Relaxed structures from a DFT study of Hf on Be's site in BeO (P63mc)

They can include metastable forms and reference structures, such as a clean host or a free molecule. Learned potentials proposed many of the starting structures, and made any amorphous part.

A periodic cell (Be51HfO52, charge +1, atomic moments summing to 0.8 μB), relaxed in r2SCAN:
104
Lattice="6.7271 6.991 0 -2.6908 9.3213 0 4.0363 2.3303 8.741" pbc="T T T"
Be 1.425 4.013 0.02
Be 5.294 6.086 0.02
Be 2.699 6.231 0.005
Be -1.281 8.454 0.005
Be 3.921 8.526 0.015
Be 0.112 10.834 0.014
Be 2.73 10.876 0.01
Be 5.339 11.018 0.015
Be 1.331 13.155 0.007
Be 4.012 13.236 0.007
O 0.002 6.216 1.646
O -1.347 8.545 1.641
O 1.339 8.543 1.647
O 4.027 8.542 1.649
O 5.385 10.892 1.649
O 1.351 3.888 1.657
O 4.029 3.87 1.661
O 2.697 6.215 1.659
O 5.366 6.208 1.659
O 0.002 10.868 1.654
O 2.701 10.876 1.656
O 4.026 13.214 1.656
O 6.706 8.557 1.834
Be 2.693 3.099 2.199
Be 4.025 5.423 2.203
Be 1.344 5.452 2.193
Be 0.002 7.766 2.192
Be 2.678 7.768 2.192
Be 5.343 7.758 2.244
Be -1.334 10.087 2.224
Be 1.354 10.088 2.187
Be 4.041 10.1 2.188
Be 2.69 12.427 2.193
Be 5.383 12.449 2.191
Be 4.034 14.763 2.186
Be 6.72 10.14 2.253
O 1.346 5.442 3.829
O 0 7.765 3.835
O 2.689 7.775 3.83
O 1.348 10.092 3.823
O 4.047 10.093 3.827
O 5.385 12.431 3.829
O 4.039 14.762 3.824
O 2.694 3.104 3.862
O 4.034 5.421 3.864
O 5.366 7.761 3.861
O 8.079 7.754 3.853
O 6.725 10.119 3.863
O 2.686 12.427 3.856
Be 2.678 6.229 4.348
Be 2.694 10.852 4.347
Be 4.051 13.212 4.349
Be 1.337 3.9 4.367
Be 4.038 3.874 4.371
Be 5.396 6.215 4.36
Be 1.34 8.544 4.363
Be 4.031 8.544 4.378
Be 6.729 8.546 4.371
Be 0.002 10.851 4.361
Be 5.373 10.885 4.38
Be 6.729 13.208 4.367
Be 5.385 15.525 4.375
O 2.674 6.245 5.987
O 5.41 6.23 5.994
O 4.038 8.537 6.023
O 9.407 8.513 5.995
O 1.335 8.551 6.014
O 6.736 8.553 6.02
O 2.693 10.838 5.984
O 5.371 10.88 6.023
O 8.05 10.888 6.002
O 4.072 13.209 5.988
O 6.747 13.204 6.02
O 5.381 15.517 6.023
O 4.044 3.878 6.162
Be 4.035 5.578 6.458
Be 8.056 7.735 6.55
Be 2.675 7.801 6.547
Be 5.399 7.79 6.548
Be 9.298 10.03 6.484
Be 1.338 10.093 6.537
Be 4.044 10.078 6.549
Be 6.703 10.102 6.549
Be 2.815 12.354 6.476
Be 8.087 12.432 6.546
Be 4.043 14.747 6.541
Be 5.416 12.429 6.551
Be 6.729 14.753 6.553
O 4.067 5.833 8.117
O 9.118 9.876 8.128
O 2.983 12.246 8.097
O 6.694 5.394 8.209
O 8.024 7.678 8.21
O 2.648 7.848 8.203
O 5.426 7.829 8.205
O 4.06 10.047 8.199
O 6.675 10.103 8.203
O 5.466 12.425 8.208
O 8.137 12.414 8.213
O 6.73 14.75 8.211
O 8.057 17.122 8.205
Hf 4.001 3.94 8.504
Be 4.051 8.544 8.739
Be 5.368 10.866 8.739

A periodic cell (Be51HfO52, charge -1, atomic moments summing to 0.7 μB), relaxed in r2SCAN:
104
Lattice="6.7271 6.991 0 -2.6908 9.3213 0 4.0363 2.3303 8.741" pbc="T T T"
Be 5.297 6.113 0.018
Be 0.015 6.227 0
Be 2.719 6.259 0.004
Be 3.945 8.518 0.027
Be 1.321 13.156 0.001
Be 1.434 4.062 0.082
Be 5.33 11.074 0.093
O 1.337 8.549 1.641
O -1.361 8.55 1.629
O -0.008 10.866 1.629
O 2.691 10.873 1.637
O 4.023 13.229 1.645
O 1.38 3.927 1.702
O 4.032 3.869 1.656
O 0.001 6.225 1.653
O 2.706 6.233 1.667
O 5.363 6.206 1.664
O 4.027 8.545 1.657
O 6.704 8.6 1.724
O 5.358 10.926 1.702
Be 2.692 3.099 2.196
Be 4.027 5.42 2.222
Be 1.352 5.472 2.219
Be -0.008 7.78 2.185
Be 2.685 7.779 2.195
Be 5.379 7.779 2.193
Be -1.372 10.114 2.171
Be 1.343 10.098 2.17
Be 4.033 10.105 2.187
Be 6.725 10.135 2.209
Be 2.695 12.421 2.175
Be 5.377 12.465 2.211
Be 4.021 14.771 2.186
O 2.674 3.079 3.817
O 1.347 5.459 3.841
O -0.012 7.783 3.817
O 2.686 7.784 3.823
O 5.368 7.757 3.839
O 8.054 7.753 3.816
O 1.341 10.092 3.807
O 4.049 10.081 3.819
O 6.718 10.114 3.841
O 2.719 12.396 3.796
O 5.386 12.437 3.826
O 4.023 14.757 3.825
O 4.026 5.4 3.875
Be 2.7 10.836 4.342
Be 4.045 13.202 4.346
Be 4.048 3.793 4.397
Be 1.337 3.903 4.353
Be 2.679 6.232 4.382
Be 5.364 6.202 4.387
Be 1.327 8.545 4.361
Be 4.037 8.538 4.374
Be 6.722 8.549 4.358
Be -0.02 10.844 4.352
Be 5.38 10.887 4.367
Be 6.728 13.218 4.423
Be 5.363 15.527 4.376
O 4.099 3.437 5.934
O 5.384 6.255 6.019
O 2.683 6.363 5.979
O 4.057 8.535 6.022
O 1.306 8.559 6
O 6.73 8.563 6.009
O 2.745 10.73 5.968
O 8.063 10.849 5.959
O 5.383 10.877 6.01
O 4.044 13.187 5.966
O 6.648 13.262 5.985
O 5.327 15.517 6.018
O 6.669 17.758 5.976
Be 2.812 12.276 6.422
Be 2.615 3.016 6.452
Be 8.037 7.72 6.548
Be 2.643 7.841 6.549
Be 1.321 10.088 6.514
Be 4.072 10.059 6.547
Be 6.73 10.128 6.535
Be 5.436 12.45 6.522
Be 3.979 14.722 6.544
Be 6.701 14.722 6.529
Be 5.41 7.8 6.556
Be 3.979 5.737 6.694
Be 8.715 12.124 6.756
O 9.08 9.848 8.131
O 2.969 12.238 8.065
Hf 3.977 4.029 8.231
O 6.678 5.403 8.219
O 8.019 7.674 8.215
O 2.619 7.903 8.209
O 5.457 7.882 8.211
O 4.062 10.061 8.204
O 6.679 10.13 8.2
O 5.451 12.431 8.197
O 6.716 14.758 8.207
O 8.041 17.132 8.188
O 4.061 6.029 8.33
O 8.151 12.424 8.281
Be 2.73 10.807 8.725
Be 5.37 10.88 8.727
Be 4.115 13.165 8.724
Be 6.767 13.2 8.708
Be 8.025 15.591 8.733

A periodic cell (Be51HfO52, charge -3, atomic moments summing to 0.7 μB), relaxed in r2SCAN:
104
Lattice="6.7271 6.991 0 -2.6908 9.3213 0 4.0363 2.3303 8.741" pbc="T T T"
Be 1.392 4.035 0.109
Be 5.305 6.12 0.052
Be -1.291 8.437 0.067
Be 3.927 8.519 0.092
Be 0.104 10.806 0.069
Be 5.326 11.035 0.133
O 4.039 3.877 1.636
O 2.691 6.254 1.634
O 2.688 10.854 1.628
O 4.048 13.221 1.631
O 1.388 3.949 1.738
O 0.006 6.208 1.661
O 5.398 6.186 1.701
O -1.348 8.5 1.722
O 1.329 8.548 1.66
O 3.999 8.568 1.736
O 0.025 10.858 1.696
O 6.729 8.564 1.846
O 5.319 10.926 1.775
Be 4.03 5.467 2.143
Be 2.727 12.405 2.103
Be 2.671 3.089 2.151
Be 1.357 5.474 2.229
Be 0.001 7.76 2.227
Be 2.673 7.785 2.22
Be 5.375 7.772 2.227
Be -1.346 10.084 2.236
Be 1.353 10.097 2.206
Be 4.015 10.113 2.243
Be 6.72 10.138 2.229
Be 5.379 12.46 2.238
Be 4.036 14.746 2.23
O 2.624 3.07 3.721
O 4.021 5.485 3.725
O 2.766 12.389 3.683
O 1.346 5.468 3.843
O 0.018 7.78 3.842
O 2.677 7.793 3.844
O 1.353 10.107 3.837
O 4.037 14.755 3.848
O 5.366 7.779 3.862
O 8.073 7.762 3.862
O 4.031 10.099 3.872
O 6.709 10.131 3.869
O 5.395 12.452 3.85
Be 4.041 3.858 3.995
Be 1.34 3.909 4.367
Be 2.683 6.231 4.377
Be 5.384 6.218 4.371
Be 4.03 8.549 4.404
Be 1.338 8.56 4.413
Be 6.728 8.557 4.384
Be -0.009 10.885 4.378
Be 2.692 10.891 4.378
Be 5.377 10.901 4.402
Be 4.042 13.214 4.377
Be 6.734 13.229 4.455
Be 5.384 15.537 4.456
O 4.056 3.774 5.447
O 2.714 6.265 5.954
O 5.366 6.256 5.951
O 1.365 8.573 6.035
O 4.039 8.557 6.035
O 6.727 8.566 6.025
O 9.425 8.571 5.998
O 2.695 10.863 6
O 5.376 10.886 6.032
O 8.063 10.855 5.964
O 4.016 13.155 5.969
O 6.627 13.279 6.004
O 5.477 15.624 6.006
Be 4.044 5.117 6.342
Be 2.857 3.228 6.381
Be 2.537 12.539 6.411
Be 5.39 7.746 6.54
Be 2.683 7.753 6.55
Be 8.089 7.762 6.537
Be 6.749 10.132 6.544
Be 5.39 12.481 6.532
Be 6.689 14.762 6.522
Be 4.025 10.117 6.558
Be 1.339 10.163 6.557
Be 6.058 5.08 6.805
Be 8.747 12.083 6.807
O 8.028 7.689 8.219
O 5.443 7.836 8.202
O 2.632 7.853 8.214
O 4.058 10.024 8.218
O 6.659 10.132 8.21
O 5.46 12.431 8.21
O 6.725 14.754 8.219
O 8.051 17.116 8.232
O 6.669 5.388 8.3
O 8.143 12.415 8.301
Hf 4.026 3.973 8.362
O 9.059 9.879 8.41
O 3.022 12.189 8.381
O 4.026 5.93 8.562
Be 4.051 8.515 8.731
Be 6.745 8.587 8.714
Be 5.35 10.879 8.729
Be 6.774 13.191 8.691
Be 5.348 15.486 8.688
Be 8.043 15.576 8.721
